Relaxed structures: Ta2O5

In Ta2O5 at 10 GPa, every Ta atom was replaced by V or Nb. Each began in the structure of Ta2O5, and the atoms and the lattice relaxed at 10 GPa within its symmetry.

V2O5 (Pbam), at 10 GPa, relaxed in PBEsol (VASP):
{"group": "Pbam", "cell": {"a": 6.095, "b": 7.124, "c": 3.319}, "sites": [["O", "2b", 0, 0, 0.5], ["O", "4g", 0.1929, 0.3468, 0], ["O", "4h", 0.1161, 0.6437, 0.5], ["V", "4h", 0.225, 0.4292, 0.5]]}

Nb2O5 (Pbam), at 10 GPa, relaxed in PBEsol (VASP):
{"group": "Pbam", "cell": {"a": 6.115, "b": 7.187, "c": 3.689}, "sites": [["Nb", "4h", 0.2222, 0.3762, 0.5], ["O", "2b", 0, 0, 0.5], ["O", "4g", 0.1887, 0.324, 0], ["O", "4h", 0.1105, 0.6366, 0.5]]}
